Relaxed structures: Ge2Sn

One point defect at a time was put into Ge2Sn: Ge-on-Sn antisite (site 3 of 4); Ge vacancy (site 7 of 8). The perfect cell has 36 atoms. Its lattice was held, and the atoms relaxed.

A neutral Ge-on-Sn antisite (site 3 of 4) in Ge2Sn (P3m1), 36-atom cell, relaxed in PBE (GPAW):
{"group": "P31m", "cell": {"a": 7.388, "c": 21.234}, "sites": [["Ge", "1a", 0, 0, 0.1798], ["Ge", "1a", 0, 0, 0.5352], ["Ge", "1a", 0, 0, 0.6555], ["Ge", "1a", 0, 0, 0.8533], ["Ge", "1a", 0, 0, 0.9727], ["Ge", "2b", "1/3", "2/3", 0.1829], ["Ge", "2b", "1/3", "2/3", 0.6608], ["Ge", "2b", "1/3", "2/3", 0.8518], ["Ge", "2b", "1/3", "2/3", 0.9715], ["Ge", "3c", 0, 0.3294, 0.3545], ["Ge", "3c", 0, 0.3316, 0.8153], ["Ge", "3c", 0, 0.3317, 0.6957], ["Ge", "3c", 0, 0.3343, 0.0087], ["Sn", "1a", 0, 0, 0.306], ["Sn", "2b", "1/3", "2/3", 0.3101], ["Sn", "2b", "1/3", "2/3", 0.5347], ["Sn", "3c", 0, 0.3173, 0.4806], ["Sn", "3c", 0, 0.3353, 0.1365]]}

A neutral Ge vacancy (site 7 of 8) in Ge2Sn (P3m1), 36-atom cell, relaxed in PBE (GPAW):
{"group": "P31m", "cell": {"a": 7.388, "c": 21.234}, "sites": [["Ge", "1a", 0, 0, 0.0063], ["Ge", "1a", 0, 0, 0.3499], ["Ge", "1a", 0, 0, 0.7267], ["Ge", "2b", "1/3", "2/3", 0.0026], ["Ge", "2b", "1/3", "2/3", 0.3536], ["Ge", "2b", "1/3", "2/3", 0.6996], ["Ge", "2b", "1/3", "2/3", 0.8179], ["Ge", "3c", 0, 0.6648, 0.1787], ["Ge", "3c", 0, 0.6703, 0.9656], ["Ge", "3c", 0, 0.6764, 0.6695], ["Ge", "3c", 0, 0.6833, 0.8455], ["Sn", "1a", 0, 0, 0.134], ["Sn", "1a", 0, 0, 0.4755], ["Sn", "2b", "1/3", "2/3", 0.1312], ["Sn", "2b", "1/3", "2/3", 0.4798], ["Sn", "3c", 0, 0.6641, 0.3058], ["Sn", "3c", 0, 0.672, 0.5419]]}
